Relaxed structures: TiNb3W3Al

A uniaxial stress strained TiNb3W3Al along [11-20]. Positive strain is tensile. Indices refer to the conventional cell of the ordered crystal (R3). On the cubic axes of the simpler crystal in which Nb and W aren't told apart, [11-20] is of the type <110>. The atoms and the rest of the lattice relaxed, so that the only stress is the imposed one.

TiNb3W3Al (R3), relaxed in r2SCAN:
{"group": "R3", "cell": {"a": 7.219, "c": 8.837}, "sites": [["Al", "3a", 0, 0, 0.5016], ["Nb", "9b", 0.0001, 0.7479, 0.2492], ["Ti", "3a", 0, 0, 0.9999], ["W", "9b", 0.0011, 0.2492, 0.7503]]}

TiNb3W3Al (R3), relaxed in PBEsol:
{"group": "R3", "cell": {"a": 7.174, "c": 8.778}, "sites": [["Al", "3a", 0, 0, 0.5013], ["Nb", "9b", 0.0814, 0.6669, 0.9159], ["Ti", "3a", 0, 0, 0], ["W", "9b", 0.0009, 0.2491, 0.7503]]}

TiNb3W3Al (R3), relaxed in HSE06:
{"group": "R3", "cell": {"a": 7.197, "c": 8.817}, "sites": [["Al", "3a", 0, 0, 0.4993], ["Nb", "9b", 0.0813, 0.6671, 0.4176], ["Ti", "3a", 0, 0, 0.9992], ["W", "9b", 0.086, 0.4172, 0.9162]]}

TiNb3W3Al (R3), -0.75% uniaxial strain along [11-20], relaxed in r2SCAN:
8
Lattice="3.5824 2.955 2.0904 0 2.9495 -4.173 -3.5825 2.9551 2.0904" pbc="T T T"
Nb -1.775 3.696 -2.084
W 0.883 2.212 -1.558
Nb 2.681 3.697 -0.507
W -1.78 2.213 0.008
Al -0.002 4.417 0.005
W 0.896 2.214 1.556
Nb -0.903 3.701 2.6
Ti 0 5.909 4.18

TiNb3W3Al (R3), -0.75% uniaxial strain along [11-20], relaxed in PBEsol:
8
Lattice="3.5598 2.9354 2.0774 0 2.93 -4.1471 -3.56 2.9355 2.0775" pbc="T T T"
Nb -1.764 3.672 -2.073
W 0.879 2.197 -1.548
Nb 2.666 3.672 -0.502
W -1.769 2.198 0.007
Al -0.002 4.39 0.005
W 0.889 2.199 1.546
Nb -0.899 3.676 2.585
Ti 0 5.87 4.154

TiNb3W3Al (R3), -0.75% uniaxial strain along [11-20], relaxed in HSE06:
8
Lattice="3.5717 2.9479 2.0839 0 2.943 -4.161 -3.5717 2.9479 2.0839" pbc="T T T"
Nb -1.768 3.69 -2.076
W 0.874 2.205 -1.556
Nb 2.67 3.69 -0.506
W -1.773 2.206 0.015
Al -0.002 4.415 0.005
Ti 0 8.83 0.006
W 0.898 2.207 1.546
Nb -0.899 3.694 2.59

TiNb3W3Al (R3), +0.75% uniaxial strain along [11-20], relaxed in r2SCAN:
8
Lattice="3.6366 2.9363 2.0774 0.0001 2.9417 -4.1627 -3.6366 2.9362 2.0775" pbc="T T T"
Nb -1.804 3.681 -2.082
W 0.9 2.202 -1.558
Nb 2.718 3.681 -0.51
Ti 0 0.002 0.001
W -1.81 2.201 0.005
Al 0.002 4.392 -0.005
W 0.911 2.2 1.547
Nb -0.916 3.677 2.583

TiNb3W3Al (R3), +0.75% uniaxial strain along [11-20], relaxed in PBEsol:
8
Lattice="3.6137 2.9166 2.0644 0 2.9219 -4.1363 -3.6137 2.9165 2.0644" pbc="T T T"
Nb -1.793 3.656 -2.071
W 0.895 2.187 -1.547
Nb 2.703 3.656 -0.506
Ti 0 0.001 0.001
W -1.798 2.186 0.004
Al 0.002 4.365 -0.005
W 0.904 2.185 1.537
Nb -0.912 3.652 2.568

TiNb3W3Al (R3), +0.75% uniaxial strain along [11-20], relaxed in HSE06:
8
Lattice="3.6257 2.9303 2.0716 0.0001 2.9352 -4.1502 -3.6257 2.9303 2.0717" pbc="T T T"
Nb -1.798 3.675 -2.074
W 0.891 2.195 -1.555
Nb 2.707 3.675 -0.508
W -1.803 2.194 0.012
Al 0.002 4.39 -0.005
Ti 0 8.791 -0.006
W 0.913 2.193 1.538
Nb -0.912 3.671 2.574

TiNb3W3Al (R3), +1.5% uniaxial strain along [11-20], relaxed in r2SCAN:
8
Lattice="3.6637 2.9272 2.0711 0.0001 2.938 -4.1577 -3.6637 2.9271 2.0713" pbc="T T T"
Nb -1.819 3.674 -2.082
W 0.909 2.196 -1.558
Nb 2.736 3.673 -0.511
Ti 0 0.004 0.002
W -1.825 2.195 0.004
Al 0.004 4.379 -0.01
W 0.918 2.192 1.542
Nb -0.923 3.666 2.575

TiNb3W3Al (R3), +1.5% uniaxial strain along [11-20], relaxed in PBEsol:
8
Lattice="3.6406 2.9074 2.058 0.0001 2.9179 -4.1311 -3.6406 2.9073 2.0582" pbc="T T T"
Nb -1.807 3.649 -2.07
W 0.903 2.182 -1.547
Nb 2.721 3.648 -0.507
Ti 0 0.003 0.001
W -1.812 2.18 0.003
Al 0.004 4.352 -0.01
W 0.911 2.177 1.532
Nb -0.919 3.641 2.56

TiNb3W3Al (R3), +1.5% uniaxial strain along [11-20], relaxed in HSE06:
8
Lattice="3.6527 2.9218 2.0656 0.0002 2.9314 -4.1451 -3.6526 2.9216 2.0657" pbc="T T T"
Nb -1.813 3.668 -2.073
Ti -3.652 5.85 -2.077
W 0.899 2.19 -1.555
Nb 2.726 3.668 -0.509
W -1.818 2.189 0.01
Al 0.004 4.378 -0.01
W 0.921 2.187 1.533
Nb -0.919 3.66 2.566

TiNb3W3Al (R3), +1.5% uniaxial strain along [11-20], other dimensions held, relaxed in r2SCAN:
8
Lattice="3.6637 2.9456 2.084 0 2.9456 -4.1679 -3.6637 2.9456 2.084" pbc="T T T"
Nb -1.818 3.689 -2.082
W 0.907 2.205 -1.559
Nb 2.736 3.69 -0.507
Ti 0 0.004 0.001
W -1.824 2.206 0.008
Al 0.003 4.402 -0.002
W 0.919 2.206 1.551
Nb -0.923 3.689 2.59

TiNb3W3Al (R3), +1.5% uniaxial strain along [11-20], other dimensions held, relaxed in PBEsol:
8
Lattice="3.6406 2.9259 2.0708 0 2.9259 -4.1417 -3.6406 2.9259 2.0708" pbc="T T T"
Nb -1.807 3.664 -2.072
W 0.902 2.191 -1.548
Nb 2.722 3.665 -0.503
Ti 0 0.003 0.001
W -1.811 2.192 0.007
Al 0.003 4.375 -0.002
W 0.911 2.191 1.541
Nb -0.919 3.664 2.576

TiNb3W3Al (R3), +1.5% uniaxial strain along [11-20], other dimensions held, relaxed in HSE06:
8
Lattice="3.6527 2.9387 2.0777 0 2.9387 -4.1554 -3.6527 2.9387 2.0777" pbc="T T T"
Nb -1.812 3.682 -2.074
W 0.898 2.198 -1.557
Nb 2.725 3.684 -0.506
W -1.817 2.199 0.015
Al 0.003 4.4 -0.002
Ti 0 8.812 0.002
W 0.921 2.199 1.542
Nb -0.919 3.682 2.581
